Relaxed structures: HgZn6Te7

In HgZn6Te7, one Te atom in 14 (site 1 of 7) was replaced by As or I. All runs used one cell of 28 atoms, in which the atoms and the lattice relaxed.

HgZn6Te7 (P1), relaxed in r2SCAN:
28
Lattice="-7.2389 2.1823 0.0043 -0.0008 8.7267 -0.0002 1.3244 -4.3632 -13.0534" pbc="T T T"
Te -1.318 0.001 -12.756
Te -1.318 4.364 -12.756
Zn -3.894 0.001 -12.161
Zn -3.894 4.364 -12.161
Te -4.428 2.183 -10.75
Te -4.429 6.546 -10.75
Hg 0.032 -0.001 -10.283
Hg 0.032 4.363 -10.283
Te -0.715 -2.182 -8.67
Te -0.715 2.182 -8.67
Zn -3.326 2.182 -8.337
Zn -3.326 6.546 -8.337
Te -4.003 0.001 -6.977
Te -4.003 4.364 -6.977
Zn 0.646 2.181 -6.416
Zn 0.646 6.545 -6.416
Te -0.023 0 -5.058
Te -0.023 4.363 -5.058
Zn -2.658 0.001 -4.686
Zn -2.659 4.364 -4.686
Te -3.315 2.183 -3.317
Te -3.316 6.546 -3.318
Zn -5.919 2.181 -2.767
Zn -5.919 6.545 -2.767
Te -6.572 4.363 -1.393
Te -6.573 8.727 -1.393
Zn -1.962 2.183 -1.039
Zn -1.962 6.546 -1.039

HgZn6Te7 (P1), relaxed in PBEsol:
28
Lattice="-7.1805 2.1665 0.0031 -0.0015 8.6609 -0.0007 1.3122 -4.3297 -12.9409" pbc="T T T"
Te -1.309 0.002 -12.643
Te -1.31 4.332 -12.644
Zn -3.866 0.001 -12.056
Zn -3.867 4.332 -12.057
Te -4.398 2.167 -10.659
Te -4.398 6.497 -10.659
Hg 0.03 0 -10.193
Hg 0.029 4.33 -10.193
Te -0.709 -2.165 -8.598
Te -0.71 2.166 -8.599
Zn -3.302 2.167 -8.267
Zn -3.302 6.497 -8.267
Te -3.97 0.002 -6.919
Te -3.97 4.332 -6.919
Zn 0.641 2.165 -6.36
Zn 0.641 6.496 -6.361
Te -0.023 0 -5.016
Te -0.024 4.331 -5.016
Zn -2.636 0.001 -4.646
Zn -2.637 4.332 -4.646
Te -3.289 2.167 -3.29
Te -3.29 6.497 -3.29
Zn -5.871 2.166 -2.744
Zn -5.871 6.496 -2.744
Te -6.519 4.331 -1.383
Te -6.52 8.662 -1.384
Zn -1.946 2.166 -1.029
Zn -1.946 6.497 -1.029

As substituting for Te (site 1 of 7) in HgZn6Te7 (P1), 1 in 14, relaxed in r2SCAN:
28
Lattice="-7.196 2.1551 0.0292 -0.0003 8.6195 -0.0007 1.3614 -4.3087 -13.0479" pbc="T T T"
Te -1.238 -0.003 -12.693
Te -1.251 4.316 -12.68
Zn -3.809 -0.002 -12.132
Zn -3.838 4.315 -12.134
Te -4.409 2.152 -10.721
Te -4.393 6.471 -10.714
Hg 0.019 -0.284 -10.137
Hg 0.035 4.593 -10.133
Te -0.649 2.155 -8.742
As -0.741 -2.156 -8.554
Zn -3.151 6.469 -8.363
Zn -3.243 2.152 -8.335
Te -3.962 -0.011 -6.99
Te -3.943 4.32 -6.981
Zn 0.612 6.464 -6.554
Zn 0.653 2.154 -6.464
Te -0.005 -0.01 -5.095
Te 0.006 4.319 -5.091
Zn -2.632 0 -4.701
Zn -2.616 4.311 -4.692
Te -3.281 2.155 -3.311
Te -3.271 6.466 -3.293
Zn -5.879 2.162 -2.773
Zn -5.872 6.46 -2.767
Te -6.531 4.309 -1.374
Te -6.522 8.623 -1.383
Zn -1.963 2.151 -1.019
Zn -1.938 6.471 -0.998

As substituting for Te (site 1 of 7) in HgZn6Te7 (P1), 1 in 14, relaxed in PBEsol:
28
Lattice="-7.1407 2.1371 0.0274 -0.0008 8.5459 -0.0009 1.3484 -4.2718 -12.9424" pbc="T T T"
Te -1.231 -0.002 -12.586
Te -1.246 4.28 -12.574
Zn -3.784 -0.002 -12.034
Zn -3.814 4.279 -12.036
Te -4.379 2.134 -10.632
Te -4.368 6.416 -10.625
Hg 0.02 -0.266 -10.064
Hg 0.031 4.538 -10.06
Te -0.644 2.137 -8.675
As -0.733 -2.137 -8.491
Zn -3.219 2.133 -8.266
Zn -3.13 6.414 -8.297
Te -3.931 -0.013 -6.934
Te -3.915 4.286 -6.927
Zn 0.61 6.409 -6.5
Zn 0.646 2.136 -6.411
Te -0.005 -0.012 -5.053
Te 0.004 4.284 -5.049
Zn -2.61 0 -4.664
Zn -2.597 4.275 -4.657
Te -3.257 2.137 -3.284
Te -3.248 6.411 -3.267
Zn -5.833 2.144 -2.751
Zn -5.828 6.405 -2.746
Te -6.482 4.273 -1.361
Te -6.474 8.549 -1.372
Zn -1.947 2.133 -1.012
Zn -1.924 6.416 -0.992

I substituting for Te (site 1 of 7) in HgZn6Te7 (P1), 1 in 14, relaxed in r2SCAN:
28
Lattice="-7.2811 2.1849 0.0309 -0.0092 8.7088 0.021 1.3741 -4.3875 -13.2643" pbc="T T T"
Te -1.292 -0.057 -13.02
Te -1.291 4.271 -13.05
Zn -3.818 4.286 -12.355
Zn -3.857 -0.053 -12.34
Te -4.381 2.121 -10.898
Te -4.271 6.465 -10.9
Hg 0.136 0.392 -10.655
Hg 0.129 4.346 -10.53
Te -0.728 2.194 -8.722
I -0.74 -2.03 -8.621
Zn -3.344 2.134 -8.451
Zn -3.483 6.506 -8.397
Te -4.033 4.302 -7.061
Te -4.059 -0.018 -7.043
Zn 0.656 2.123 -6.484
Zn -6.597 8.706 -6.257
Te -0.037 4.296 -5.088
Te -0.03 -0.003 -5.045
Zn -2.691 4.322 -4.755
Zn -2.688 -0.023 -4.74
Te -3.343 2.158 -3.365
Te -3.353 6.49 -3.384
Zn -5.95 6.509 -2.761
Zn -5.938 2.159 -2.734
Te -6.599 4.338 -1.361
Te -6.607 8.677 -1.364
Zn -1.962 2.133 -1.092
Zn -1.974 6.503 -1.122

I substituting for Te (site 1 of 7) in HgZn6Te7 (P1), 1 in 14, relaxed in PBEsol:
28
Lattice="-7.24 2.1687 0.0129 -0.0066 8.6528 0.0101 1.338 -4.3428 -13.0917" pbc="T T T"
Te -1.331 -0.029 -12.854
Te -1.323 4.316 -12.839
Zn -3.876 -0.003 -12.222
Zn -3.861 4.307 -12.197
Te -4.363 2.143 -10.774
Te -4.346 6.486 -10.771
Hg 0.102 0.22 -10.468
Hg 0.109 4.089 -10.439
I -0.725 -2.171 -8.617
Te -0.735 2.139 -8.605
Zn -3.339 2.172 -8.354
Zn -3.453 6.483 -8.309
Te -4.017 0.012 -6.978
Te -4.012 4.312 -6.96
Zn -6.58 4.331 -6.375
Zn -6.556 8.652 -6.26
Te -0.038 0.008 -5.029
Te -0.042 4.308 -5.018
Zn -2.669 -0.005 -4.689
Zn -2.671 4.327 -4.675
Te -3.331 2.157 -3.332
Te -3.333 6.489 -3.324
Zn -5.914 2.155 -2.747
Zn -5.916 6.499 -2.738
Te -6.573 4.325 -1.389
Te -6.582 8.654 -1.362
Zn -1.948 2.16 -1.09
Zn -1.969 6.49 -1.073
